Relaxed structures from a DFT study of Cu on Ge's site in GeSi (F-43m); ordered model

They can include metastable forms, forms that only their symmetry keeps from distorting, and reference structures, such as a clean host or a free molecule. Many lattices were held, and may come from another functional.

A supercell with the defect (1 Cu, 31 Ge and 32 Si atoms, charge -1), relaxed in r2SCAN:
64
Lattice="0 11.1066 0 -11.1066 0 0 0 0 11.1066" pbc="T T T"
Ge -8.387 2.741 0.026
Ge -2.72 8.364 0.026
Si -9.879 1.353 1.352
Si -4.128 1.373 1.372
Si -6.949 4.146 1.379
Si -1.392 4.163 1.39
Si -9.716 6.943 1.39
Si -4.158 6.959 1.379
Si -6.979 9.732 1.372
Si -1.228 9.752 1.353
Ge -8.387 0.026 2.74
Ge -2.721 11.079 2.74
Ge -11.097 2.799 2.798
Ge -5.543 2.758 2.757
Ge -8.322 5.547 2.771
Ge -2.785 5.558 2.771
Ge -5.564 8.347 2.757
Ge -0.01 8.306 2.799
Si -6.949 1.379 4.145
Si -4.158 9.726 4.145
Si -1.392 1.391 4.162
Si -9.714 4.177 4.176
Si -4.171 4.158 4.157
Si -6.937 6.947 4.157
Si -1.394 6.928 4.176
Si -9.716 9.714 4.162
Ge -8.322 2.772 5.547
Ge -2.785 8.333 5.547
Ge -5.554 -0.001 5.552
Ge 0 -0.001 5.552
Ge -2.785 2.772 5.557
Ge -5.554 5.553 5.552
Ge 0 5.552 5.552
Ge -8.322 8.333 5.557
Si -9.715 1.391 6.942
Si -6.937 4.158 6.946
Si -1.394 4.177 6.927
Si -9.714 6.928 6.927
Si -4.171 6.947 6.947
Si -1.392 9.714 6.942
Si -4.158 1.379 6.959
Si -6.949 9.725 6.958
Ge -5.564 2.758 8.347
Ge -0.01 2.799 8.305
Ge -2.785 5.547 8.332
Ge -8.322 5.557 8.332
Ge -11.097 8.305 8.305
Ge -5.543 8.347 8.347
Ge -2.72 0.026 8.364
Ge -8.387 11.079 8.363
Si -6.979 1.373 9.732
Si -4.158 4.146 9.725
Si -9.715 4.163 9.713
Si -1.392 6.943 9.713
Si -6.949 6.959 9.725
Si -4.128 9.732 9.732
Si -1.228 1.353 9.751
Si -9.878 9.751 9.75
Ge -5.554 -0.001 11.105
Ge -2.72 2.741 11.078
Ge -5.553 5.553 11.105
Ge 0 5.553 11.105
Ge -8.387 8.364 11.078
Cu 0 11.105 11.105

A supercell with the defect (1 Cu, 107 Ge and 108 Si atoms, charge -1), relaxed in r2SCAN:
216
Lattice="0 16.6599 0 -16.6599 0 0 0 0 16.6599" pbc="T T T"
Ge -13.936 2.761 0.034
Ge -8.33 2.769 0
Ge -11.11 5.55 0.003
Ge -5.532 5.533 0.002
Ge -16.656 5.551 0
Ge -13.882 8.331 -0.001
Ge -8.329 8.329 0.003
Ge -2.778 8.331 0
Ge -5.551 11.111 0.006
Ge -8.33 13.893 -0.001
Ge -2.724 13.901 0.046
Cu -16.634 16.626 0.034
Ge -5.524 16.658 0.002
Si -15.457 1.407 1.329
Si -9.731 1.383 1.383
Si -4.111 1.368 1.387
Si -12.511 4.161 1.379
Si -6.932 4.151 1.387
Si -1.384 4.172 1.405
Si -15.271 6.943 1.389
Si -9.717 6.937 1.385
Si -4.17 6.945 1.39
Si -12.496 9.722 1.387
Si -6.948 9.724 1.386
Si -1.39 9.72 1.389
Si -15.288 12.509 1.392
Si -9.734 12.511 1.383
Si -4.15 12.499 1.381
Si -12.558 15.292 1.368
Si -6.929 15.274 1.386
Si -1.255 15.309 1.351
Ge -13.975 0.033 2.721
Ge -8.33 0.001 2.767
Ge -16.649 2.817 2.821
Ge -11.122 2.773 2.769
Ge -5.526 2.761 2.762
Ge -8.327 5.544 2.772
Ge -13.882 5.555 2.779
Ge -2.781 5.561 2.778
Ge -11.103 8.331 2.774
Ge -5.563 8.333 2.776
Ge -0.001 8.332 2.776
Ge -13.889 11.112 2.769
Ge -8.339 11.118 2.771
Ge -2.78 11.104 2.78
Ge -11.141 13.904 2.756
Ge -5.539 13.885 2.775
Ge -0.035 13.856 2.803
Ge -2.724 16.614 2.759
Si -12.537 1.385 4.136
Si -9.734 15.277 4.149
Si -6.931 1.383 4.154
Si -1.393 1.391 4.16
Si -15.271 4.194 4.195
Si -9.724 4.157 4.158
Si -4.163 4.162 4.163
Si -12.493 6.944 4.163
Si -6.946 6.937 4.163
Si -1.39 6.946 4.168
Si -15.274 9.721 4.164
Si -9.719 9.723 4.162
Si -4.171 9.716 4.164
Si -12.503 12.502 4.158
Si -6.942 12.502 4.157
Si -1.393 12.471 4.189
Si -15.288 15.268 4.151
Si -4.15 15.279 4.161
Ge -11.124 0.004 5.535
Ge -0.003 0.002 5.55
Ge -8.324 2.772 5.542
Ge -11.104 5.551 5.55
Ge -11.109 11.112 5.548
Ge -13.889 13.891 5.547
Ge -8.339 13.889 5.542
Ge -5.551 16.654 5.549
Ge -13.884 2.78 5.556
Ge -2.777 2.773 5.555
Ge -5.554 5.55 5.552
Ge -0.002 5.571 5.57
Ge -13.882 8.332 5.551
Ge -8.331 8.331 5.552
Ge -2.78 8.331 5.554
Ge -5.558 11.11 5.55
Ge -0.004 11.093 5.567
Ge -2.78 13.879 5.556
Si -15.273 1.387 6.94
Si -9.72 1.388 6.93
Si -4.17 1.387 6.941
Si -12.49 4.163 6.943
Si -6.944 4.162 6.94
Si -1.39 4.164 6.943
Si -9.719 6.941 6.941
Si -4.166 6.938 6.942
Si -15.27 6.951 6.949
Si -12.495 9.721 6.939
Si -6.942 9.719 6.941
Si -1.391 9.71 6.95
Si -15.274 12.496 6.939
Si -9.719 12.498 6.937
Si -4.171 12.496 6.944
Si -12.496 15.273 6.938
Si -6.948 15.274 6.935
Si -1.39 15.271 6.94
Ge -13.882 0.001 8.329
Ge -2.778 0 8.329
Ge -11.097 2.776 8.328
Ge -5.556 2.773 8.333
Ge 0.001 2.777 8.329
Ge -13.88 5.555 8.327
Ge -8.328 5.551 8.331
Ge -2.777 5.55 8.333
Ge -11.107 8.331 8.329
Ge -5.552 8.329 8.331
Ge -0.001 8.328 8.332
Ge -13.882 11.109 8.328
Ge -8.331 11.108 8.329
Ge -2.78 11.106 8.329
Ge -11.103 13.886 8.329
Ge -5.563 13.884 8.327
Ge -0.001 13.884 8.328
Ge -8.329 16.657 8.331
Si -12.487 1.388 9.714
Si -6.937 1.387 9.732
Si -1.386 1.384 9.718
Si -15.268 4.166 9.714
Si -9.712 4.162 9.724
Si -4.166 4.16 9.722
Si -12.493 6.94 9.72
Si -6.94 6.94 9.72
Si -1.388 6.943 9.717
Si -15.27 9.711 9.709
Si -9.719 9.719 9.719
Si -4.166 9.718 9.722
Si -12.493 12.497 9.716
Si -6.946 12.497 9.723
Si -1.39 12.492 9.714
Si -15.271 15.271 9.717
Si -9.717 15.274 9.723
Si -4.17 15.27 9.715
Ge -16.656 0 11.108
Ge -13.876 2.778 11.096
Ge -8.329 2.77 11.121
Ge -2.768 2.774 11.112
Ge -5.552 5.548 11.112
Ge -16.654 5.562 11.098
Ge -11.103 5.551 11.109
Ge -13.88 8.333 11.105
Ge -8.328 8.329 11.109
Ge -2.777 8.327 11.109
Ge -11.104 11.11 11.108
Ge -5.554 11.108 11.11
Ge -0.002 11.09 11.088
Ge -13.882 13.881 11.105
Ge -8.327 13.888 11.116
Ge -2.781 13.882 11.099
Ge -11.11 16.657 11.11
Ge -5.532 16.658 11.127
Si -15.257 1.394 12.484
Si -9.728 1.385 12.507
Si -4.119 1.376 12.528
Si -12.495 4.163 12.497
Si -6.929 4.153 12.507
Si -1.381 4.18 12.48
Si -15.268 6.946 12.494
Si -9.712 6.936 12.498
Si -4.166 6.938 12.5
Si -12.49 9.717 12.496
Si -6.944 9.72 12.498
Si -1.39 9.717 12.496
Si -15.27 12.465 12.465
Si -9.724 12.502 12.502
Si -4.163 12.496 12.498
Si -12.511 15.281 12.499
Si -6.932 15.273 12.509
Si -1.384 15.255 12.488
Ge -16.649 13.839 13.843
Ge -8.33 0 13.891
Ge -2.678 0.008 13.941
Ge -16.641 2.803 13.857
Ge -11.133 2.761 13.898
Ge -5.528 2.763 13.897
Ge -8.329 5.539 13.89
Ge -2.768 5.548 13.886
Ge -13.876 5.564 13.882
Ge -11.097 8.332 13.884
Ge -5.556 8.327 13.887
Ge 0.001 8.33 13.883
Ge -13.884 11.104 13.88
Ge -8.324 11.118 13.888
Ge -2.777 11.105 13.887
Ge -11.122 13.891 13.886
Ge -5.526 13.898 13.899
Ge -13.936 16.626 13.899
Si -1.168 1.349 15.311
Si -12.551 1.38 15.28
Si -6.93 1.379 15.281
Si -4.119 4.132 15.283
Si -15.257 4.175 15.266
Si -9.729 4.152 15.275
Si -12.487 6.946 15.272
Si -6.937 6.928 15.273
Si -1.386 6.942 15.275
Si -15.273 9.719 15.273
Si -9.72 9.73 15.272
Si -4.17 9.718 15.273
Si -12.537 12.524 15.275
Si -6.931 12.506 15.276
Si -1.393 12.5 15.269
Si -15.457 15.331 15.252
Si -9.731 15.277 15.277
Si -4.111 15.272 15.292
Ge -13.975 13.939 16.627
Ge -11.134 0.005 16.655
Ge -2.678 2.718 16.652
Ge -11.124 11.125 16.656
Ge -0.003 11.11 16.658

A supercell with the defect (1 Cu, 31 Ge and 32 Si atoms, charge -1), relaxed in HSE06 with r2SCAN's correction to the forces for the k-mesh:
64
Lattice="0 11.0927 0 -11.0927 0 0 0 0 11.0927" pbc="T T T"
Ge -5.546 0.001 -0.001
Cu 0.001 0.001 -0.001
Ge -8.38 2.739 0.027
Ge -5.546 5.547 -0.001
Ge 0.001 5.547 -0.001
Ge -2.712 8.356 0.027
Si -9.874 1.372 1.374
Si -4.12 1.369 1.371
Si -6.94 4.138 1.379
Si -1.393 4.161 1.392
Si -9.702 6.93 1.392
Si -4.154 6.953 1.379
Si -6.975 9.722 1.371
Si -1.22 9.719 1.374
Ge -8.38 0.029 2.737
Ge -2.712 11.065 2.737
Ge -11.091 2.81 2.809
Ge -5.532 2.754 2.752
Ge -8.307 5.541 2.768
Ge -2.784 5.553 2.768
Ge -5.559 8.34 2.752
Ge 0 8.284 2.809
Si -6.94 1.377 4.14
Si -4.154 9.714 4.14
Si -1.393 1.39 4.163
Si -9.699 4.175 4.177
Si -4.167 4.153 4.154
Si -6.927 6.939 4.154
Si -1.395 6.916 4.177
Si -9.702 9.701 4.163
Ge -5.546 0.001 5.546
Ge 0.001 0.001 5.546
Ge -8.307 2.77 5.54
Ge -5.546 5.547 5.546
Ge 0.001 5.547 5.546
Ge -2.784 8.324 5.54
Ge -2.784 2.77 5.552
Ge -8.307 8.324 5.552
Si -9.702 1.39 6.931
Si -6.927 4.153 6.94
Si -1.395 4.175 6.917
Si -9.699 6.916 6.917
Si -4.167 6.939 6.94
Si -1.393 9.701 6.931
Si -4.154 1.377 6.954
Si -6.94 9.714 6.954
Ge -5.559 2.754 8.339
Ge 0 2.81 8.282
Ge -2.784 5.541 8.323
Ge -8.307 5.553 8.323
Ge -11.091 8.284 8.282
Ge -5.532 8.34 8.339
Ge -2.712 0.029 8.354
Ge -8.38 11.065 8.354
Si -6.975 1.369 9.724
Si -1.22 1.372 9.721
Si -4.154 4.138 9.715
Si -9.702 4.161 9.703
Si -1.393 6.93 9.703
Si -6.94 6.953 9.715
Si -9.874 9.719 9.721
Si -4.12 9.722 9.724
Ge -2.712 2.739 11.064
Ge -8.38 8.356 11.064

A supercell with the defect (1 Cu, 31 Ge and 32 Si atoms, charge -1), relaxed in PBEsol with r2SCAN's correction to the forces for the k-mesh:
64
Lattice="0 11.1205 0 -11.1205 0 0 0 0 11.1205" pbc="T T T"
Ge -11.112 5.557 0.004
Ge -8.321 8.345 0.019
Ge -2.742 8.38 0.031
Ge -5.554 11.118 0.003
Si -9.689 1.149 1.24
Si -1.395 4.118 1.343
Si -1.251 9.79 1.331
Si -4.139 1.39 1.375
Si -6.958 4.154 1.384
Si -9.726 6.948 1.407
Si -4.14 6.939 1.392
Si -6.897 9.696 1.424
Ge -11.117 2.649 2.644
Ge -2.742 11.091 2.741
Ge -5.563 2.765 2.766
Ge -8.346 5.544 2.776
Ge -2.753 5.537 2.77
Ge -5.515 8.318 2.803
Ge -0.021 8.342 2.778
Ge -8.32 11.101 2.776
Si -9.747 4.117 4.121
Si -6.952 1.383 4.172
Si -1.38 1.37 4.153
Si -4.169 4.164 4.157
Si -6.949 6.942 4.179
Si -1.376 6.944 4.176
Si -9.726 9.713 4.172
Si -4.141 9.728 4.182
Ge -5.574 0.006 5.546
Ge -2.775 2.788 5.537
Ge -8.375 2.76 5.553
Ge -5.561 5.561 5.56
Ge -0.01 5.561 5.56
Ge -8.346 8.344 5.577
Ge -2.753 8.35 5.583
Ge -11.112 11.117 5.564
Si -4.198 1.405 6.915
Si -6.993 4.186 6.934
Si -1.386 4.179 6.942
Si -9.765 1.399 6.99
Si -9.746 6.999 7.003
Si -4.169 6.964 6.957
Si -6.958 9.737 6.967
Si -1.396 9.776 7.001
Ge -2.83 0.085 8.32
Ge -5.574 2.821 8.3
Ge -2.775 5.584 8.332
Ge -8.36 0.013 8.379
Ge -0.099 2.762 8.359
Ge -8.375 5.567 8.36
Ge -5.563 8.355 8.355
Ge -11.118 8.475 8.47
Si -6.92 1.406 9.715
Si -9.766 4.13 9.722
Si -4.199 4.206 9.715
Si -6.952 6.948 9.737
Si -4.139 9.746 9.731
Si -1.39 1.319 9.8
Si -1.381 6.968 9.751
Si -9.69 9.88 9.97
Ge -2.83 2.799 11.035
Cu -0.101 0.05 11.07
Ge -8.36 2.742 11.109
Ge -5.574 5.575 11.115

A supercell with the defect (1 Cu, 31 Ge and 32 Si atoms, charge -1), relaxed in PBEsol with r2SCAN's correction to the forces for the k-mesh:
64
Lattice="0 11.1205 0 -11.1205 0 0 0 0 11.1205" pbc="T T T"
Ge -5.56 0.001 -0.001
Cu 0.001 0.001 -0.001
Ge -8.396 2.743 0.03
Ge -5.56 5.561 -0.001
Ge 0.001 5.561 -0.001
Ge -2.723 8.379 0.03
Si -9.891 1.34 1.341
Si -1.23 9.78 1.341
Si -4.133 1.375 1.376
Si -6.958 4.152 1.382
Si -1.393 4.164 1.393
Si -9.729 6.956 1.393
Si -4.163 6.968 1.382
Si -6.988 9.745 1.376
Ge -8.396 0.032 2.742
Ge -2.723 11.09 2.742
Ge -11.102 2.797 2.796
Ge -5.55 2.762 2.761
Ge -8.332 5.557 2.775
Ge -2.787 5.565 2.775
Ge -0.017 8.325 2.796
Ge -5.569 8.36 2.761
Si -6.958 1.38 4.153
Si -1.393 1.392 4.165
Si -9.726 4.181 4.182
Si -4.176 4.162 4.164
Si -1.396 6.938 4.182
Si -6.945 6.957 4.164
Si -9.729 9.728 4.165
Si -4.163 9.739 4.153
Ge -5.56 0.001 5.56
Ge 0.001 0.001 5.56
Ge -8.332 2.776 5.556
Ge -2.787 2.776 5.563
Ge -5.56 5.561 5.56
Ge 0.001 5.561 5.56
Ge -8.332 8.346 5.563
Ge -2.787 8.346 5.556
Si -1.396 4.181 6.939
Si -9.726 6.938 6.939
Si -9.729 1.392 6.957
Si -4.163 1.38 6.969
Si -6.945 4.162 6.958
Si -4.176 6.957 6.958
Si -6.958 9.739 6.969
Si -1.393 9.728 6.957
Ge -0.017 2.797 8.324
Ge -8.332 5.565 8.345
Ge -2.787 5.557 8.345
Ge -11.102 8.325 8.324
Ge -2.723 0.032 8.378
Ge -5.569 2.762 8.358
Ge -5.55 8.36 8.358
Ge -8.396 11.09 8.378
Si -6.988 1.375 9.746
Si -9.729 4.164 9.729
Si -4.163 4.152 9.74
Si -6.958 6.968 9.74
Si -1.393 6.956 9.729
Si -4.133 9.745 9.746
Si -1.23 1.34 9.781
Si -9.891 9.78 9.781
Ge -2.723 2.743 11.089
Ge -8.396 8.379 11.089
